Computed properties of Ta2MoWCN (P2/m)

This crystal was modelled from Ta2W2CN (P2/m; itself made from Ta2N by substitution) by making a 2 + 2 superlattice of W and Mo (100) planes (on the ordered crystal's own axes).

r2SCAN: meta-GGA DFT (VASP), gave the structure
PET-MAD-S 1.6: machine-learned potential, relaxed for itself

Computing times, on virtual CPUs of a shared server
Method | k-points | One run
r2SCAN (VASP) | 10×6×3 | 3 min on 8 CPUs
SCAN (VASP) | 10×6×3 | 12 min on 2 CPUs
PET-MAD-S 1.6 | n/a | under 1 s on 1 CPU
One run is the wall time to compute the 12-atom cell from scratch, at fixed geometry with those k-points, plus any analysis of its bands, orbitals and charges, which differs between methods.

The density of states is a broadened average over interpolated bands, and can be 20% or more from the value at the Fermi level itself. The formation energy's elemental references include diamond-cubic C.

Monoclinic, P2/m (No. 10), with a = 5.343 Å, b = 3.071 Å, c = 9.505 Å, β = 90.4°
C 2m (0.000, 0, 0.753)
N 2n (0.508, 1/2, 0.250)
Ta 2m (0.327, 0, 0.622), 2m (0.336, 0, 0.124)
Mo 2n (0.160, 1/2, 0.374)
W 2n (0.847, 1/2, 0.118)

Property | r2SCAN | PET-MAD-S 1.6
Formation energy (eV/atom) | −0.483 | −0.509
Volume per atom (Å³) | 13.00 | 12.90
Bulk modulus (GPa) | n/a | 272
Density of states within 0.4 eV of E_F (states/eV per atom) | 0.45 | n/a

It has no band gap in r2SCAN, and the states at the Fermi level are mainly Mo d, W d and Ta d.

At 0 K, PET-MAD-S 1.6 finds no imaginary vibration in a supercell of 48 atoms.